Relaxed structures: Sn2Si3Ge5

A uniaxial stress strained Sn2Si3Ge5 along [110]. Positive strain is tensile. Indices refer to the conventional cell of the ordered crystal (I-4m2). On the cubic axes of the simpler crystal in which Si and Sn aren't told apart, [110] is of the type <100>. The atoms and the rest of the lattice relaxed, so that the only stress is the imposed one.

Sn2Si3Ge5 (I-4m2), relaxed in MS2 (VASP):
{"group": "I-4m2", "cell": {"a": 4.072, "c": 28.981}, "sites": [["Ge", "2d", 0, 0.5, 0.75], ["Ge", "4f", 0, 0.5, 0.1575], ["Ge", "4f", 0, 0.5, 0.546], ["Si", "2b", 0, 0, 0.5], ["Si", "4e", 0, 0, 0.2966], ["Sn", "4e", 0, 0, 0.1017]]}

Sn2Si3Ge5 (I-4m2), -0.8% uniaxial strain along [110], relaxed in PBEsol (VASP):
{"group": "F222", "cell": {"a": 5.71, "b": 5.771, "c": 28.916}, "sites": [["Ge", "4c", 0.25, 0.25, 0.25], ["Ge", "8h", 0.25, 0.25, 0.0459], ["Ge", "8h", 0.25, 0.25, 0.6576], ["Si", "4a", 0, 0, 0], ["Si", "8g", 0, 0, 0.2035], ["Sn", "8g", 0, 0, 0.3982]]}

Sn2Si3Ge5 (I-4m2), -1.6% uniaxial strain along [110], relaxed in PBEsol (VASP):
{"group": "F222", "cell": {"a": 5.664, "b": 5.785, "c": 28.983}, "sites": [["Ge", "4c", 0.25, 0.25, 0.25], ["Ge", "8h", 0.25, 0.25, 0.0459], ["Ge", "8h", 0.25, 0.25, 0.6577], ["Si", "4a", 0, 0, 0], ["Si", "8g", 0, 0, 0.2035], ["Sn", "8g", 0, 0, 0.3982]]}

Sn2Si3Ge5 (I-4m2), -2.4% uniaxial strain along [110], relaxed in PBEsol (VASP):
{"group": "F222", "cell": {"a": 5.618, "b": 5.8, "c": 29.054}, "sites": [["Ge", "4d", 0.25, 0.25, 0.75], ["Ge", "8h", 0.25, 0.25, 0.1577], ["Ge", "8h", 0.25, 0.25, 0.5459], ["Si", "4b", 0, 0, 0.5], ["Si", "8g", 0, 0, 0.2965], ["Sn", "8g", 0, 0, 0.1018]]}

Sn2Si3Ge5 (I-4m2), -2.4% uniaxial strain along [110], relaxed in MS2 (VASP):
{"group": "F222", "cell": {"a": 5.621, "b": 5.801, "c": 29.186}, "sites": [["Ge", "4d", 0.25, 0.25, 0.75], ["Ge", "8h", 0.25, 0.25, 0.1575], ["Ge", "8h", 0.25, 0.25, 0.546], ["Si", "4b", 0, 0, 0.5], ["Si", "8g", 0, 0, 0.2966], ["Sn", "8g", 0, 0, 0.1017]]}

Sn2Si3Ge5 (I-4m2), -2.4% uniaxial strain along [110], other dimensions held, relaxed in PBEsol (VASP):
{"group": "F222", "cell": {"a": 5.618, "b": 5.756, "c": 28.85}, "sites": [["Ge", "4d", 0.25, 0.25, 0.75], ["Ge", "8h", 0.25, 0.25, 0.1577], ["Ge", "8h", 0.25, 0.25, 0.5459], ["Si", "4b", 0, 0, 0.5], ["Si", "8g", 0, 0, 0.2965], ["Sn", "8g", 0, 0, 0.1018]]}
